Relaxed structures: Si

In strained Si, one Si atom in 32 was replaced by C, Ge or Bi. All runs used one cell of 32 atoms, in which the atoms and the lattice normal to the strained plane relaxed.

C substituting for Si in Si (R-3m), under +1% of biaxial strain in the (111) plane, 1 in 32, relaxed in PBEsol (VASP):
{"group": "R3m", "cell": {"a": 15.516, "c": 9.2}, "sites": [["C", "3a", 0, 0, 0.7504], ["Si", "3a", 0, 0, 0.5346], ["Si", "9b", 0.0819, 0.1638, 0.4264], ["Si", "9b", 0.0825, 0.1649, 0.1695], ["Si", "9b", 0.1421, 0.0711, 0.8206], ["Si", "9b", 0.1623, 0.0811, 0.0774], ["Si", "9b", 0.1668, 0.3335, 0.0843], ["Si", "9b", 0.1676, 0.3351, 0.8274], ["Si", "18c", 0.0004, 0.2439, 0.7511], ["Si", "18c", 0.0031, 0.2532, 0.4985]]}

Ge substituting for Si in Si (R-3m), under +1% of biaxial strain in the (111) plane, 1 in 32, relaxed in PBEsol (VASP):
{"group": "R3m", "cell": {"a": 15.516, "c": 9.392}, "sites": [["Ge", "3a", 0, 0, 0.7506], ["Si", "3a", 0, 0, 0.4959], ["Si", "9b", 0, 0.5, 0.7505], ["Si", "9b", 0.0002, 0.5001, 0.4999], ["Si", "9b", 0.0834, 0.1668, 0.1657], ["Si", "9b", 0.0835, 0.1669, 0.4165], ["Si", "9b", 0.167, 0.0835, 0.0845], ["Si", "9b", 0.1691, 0.0846, 0.8341], ["Si", "18c", 0.0829, 0.4161, 0.4172], ["Si", "18c", 0.0836, 0.4167, 0.1661]]}

Bi substituting for Si in Si (R-3m), under +1% of biaxial strain in the (111) plane, 1 in 32, relaxed in PBEsol (VASP):
{"group": "R3m", "cell": {"a": 15.516, "c": 9.448}, "sites": [["Bi", "3a", 0, 0, 0.7513], ["Si", "3a", 0, 0, 0.4719], ["Si", "9b", 0.0001, 0.5, 0.7504], ["Si", "9b", 0.0009, 0.5005, 0.5019], ["Si", "9b", 0.0839, 0.1677, 0.1643], ["Si", "9b", 0.0848, 0.1696, 0.4133], ["Si", "9b", 0.1682, 0.0841, 0.089], ["Si", "9b", 0.1861, 0.093, 0.8424], ["Si", "18c", 0.0008, 0.2539, 0.7494], ["Si", "18c", 0.0849, 0.4166, 0.1661]]}
